Relaxed structures: MoReS3Te

In MoReS3Te, one Te atom in 4 was replaced by Sb or Bi. All runs used one cell of 24 atoms, in which the atoms and the lattice relaxed.

Sb substituting for Te in MoReS3Te (P3m1), 1 in 4, relaxed in PBE+D3(BJ) (VASP):
{"group": "P3m1", "cell": {"a": 6.37, "c": 12.618}, "sites": [["Mo", "1a", 0, 0, 0.2568], ["Mo", "3d", 0.0006, 0.5003, 0.2566], ["Re", "1c", "2/3", "1/3", 0.7265], ["Re", "3d", 0.1795, 0.3589, 0.728], ["S", "1a", 0, 0, 0.6217], ["S", "1c", "2/3", "1/3", 0.1336], ["S", "1c", "2/3", "1/3", 0.3796], ["S", "3d", 0.1664, 0.3329, 0.1333], ["S", "3d", 0.1666, 0.3332, 0.38], ["S", "3d", 0.5025, 0.005, 0.6068], ["Sb", "1a", 0, 0, 0.8846], ["Te", "3d", 0.5003, 0.0006, 0.8943]]}

Bi substituting for Te in MoReS3Te (P3m1), 1 in 4, relaxed in PBE+D3(BJ) (VASP):
{"group": "P3m1", "cell": {"a": 6.382, "c": 12.651}, "sites": [["Bi", "1a", 0, 0, 0.899], ["Mo", "1a", 0, 0, 0.2571], ["Mo", "3d", 0.0002, 0.5001, 0.257], ["Re", "1c", "2/3", "1/3", 0.7261], ["Re", "3d", 0.1763, 0.3527, 0.7259], ["S", "1a", 0, 0, 0.6188], ["S", "1c", "2/3", "1/3", 0.134], ["S", "1c", "2/3", "1/3", 0.3796], ["S", "3d", 0.1666, 0.3332, 0.3799], ["S", "3d", 0.1668, 0.3335, 0.1342], ["S", "3d", 0.5022, 0.0043, 0.607], ["Te", "3d", 0.5002, 0.0004, 0.8911]]}
